Computed properties of GeCSn6 (Cm)

GeCSn6 was modelled from GeSi3 (C2/m; itself made from Si by substitution) by replacing 50% of the Ge by C in an ordered pattern, then replacing Si by Sn.

Method
r2SCAN: meta-GGA DFT (VASP), gave the structure
PBEsol: plane-wave DFT (GPAW), relaxed for itself
PET-OMat-S: machine-learned potential, relaxed for itself

Computing times, on virtual CPUs of a shared Intel Xeon server
Method | k-points | One run
r2SCAN (VASP) | 9×9×5 | not given
r2SCAN (GPAW) | 9×9×5 | 12 min on 8 CPUs
PBEsol (GPAW) | 9×9×5 | 3.5 min on 8 CPUs
LAK (VASP) | 9×9×5 | not given
PET-OMat-S | n/a | under 1 s on 1 CPU
One run is the wall time to compute the 8-atom cell from scratch, at fixed geometry with those k-points, plus any analysis of its bands, orbitals and charges, which differs between methods.

The formation energy's elemental references include diamond-cubic C. The density of states is a broadened average over interpolated bands, and can be 20% or more from the value at the Fermi level itself.

Structure
The crystal is monoclinic (Cm). Its primitive cell in POSCAR format:
GeCSn6
1.0
7.1473 -2.1448 0.0302
7.1473 2.1448 0.0302
-1.2683 0 7.3769
Sn C Ge
6 1 1
Direct
0.0271 0.0271 0.8264
0.9836 0.9836 0.2146
0.7831 0.7831 0.1191
0.6833 0.6833 0.4068
0.2899 0.2899 0.5702
0.2274 0.2274 0.8974
0.5271 0.5271 0.3627
0.4787 0.4787 0.6027

Properties
Property | Method and value
Formation energy (eV/atom) | r2SCAN gives 0.401, PBEsol gives 0.381, PET-OMat-S gives 0.389
Volume per atom (Å³) | r2SCAN gives 28.29, PBEsol gives 27.64, PET-OMat-S gives 29.30
Bulk modulus (GPa) | PET-OMat-S gives 42
Density of states at E_F (states/eV per atom) | r2SCAN gives 0.18, PBEsol gives 0.21

It has no band gap in r2SCAN, and the states at the Fermi level are mainly Sn p. The tight-binding model GFN1-xTB has no result, as it relaxes the crystal to another structure.

Stability
At 0 K, PET-OMat-S finds no imaginary vibration in a supercell of 64 atoms. In r2SCAN it is unstable against its elements.